Relaxed structures: ZrBeSi

One point defect at a time was put into ZrBeSi: Si vacancy; Be-on-Si antisite. The perfect cell has 24 atoms. Its lattice was held, and the atoms relaxed.

A neutral Si vacancy in ZrBeSi (P63/mmc), 24-atom cell, spin-polarized, relaxed in PBEsol (VASP):
{"group": "P-6m2", "cell": {"a": 7.43, "c": 7.158}, "sites": [["Be", "1b", 0, 0, 0.5], ["Be", "1e", "2/3", "1/3", 0], ["Be", "3j", 0.1579, 0.3158, 0], ["Be", "3k", 0.5001, 0.0002, 0.5], ["Si", "1f", "2/3", "1/3", 0.5], ["Si", "3j", 0.0025, 0.5013, 0], ["Si", "3k", 0.1659, 0.3319, 0.5], ["Zr", "2h", "1/3", "2/3", 0.2484], ["Zr", "6n", 0.3395, 0.1697, 0.2505]]}

A neutral Be-on-Si antisite in ZrBeSi (P63/mmc), 24-atom cell, relaxed in PBEsol (VASP):
{"group": "P-6m2", "cell": {"a": 7.43, "c": 7.158}, "sites": [["Be", "1c", "1/3", "2/3", 0], ["Be", "1e", "2/3", "1/3", 0], ["Be", "1f", "2/3", "1/3", 0.5], ["Be", "3j", 0.3442, 0.1721, 0], ["Be", "3k", 0.1667, 0.3333, 0.5], ["Si", "1d", "1/3", "2/3", 0.5], ["Si", "3j", 0.1656, 0.3312, 0], ["Si", "3k", 0.3335, 0.1667, 0.5], ["Zr", "2g", 0, 0, 0.2497], ["Zr", "6n", 0.5007, 0.0013, 0.2487]]}
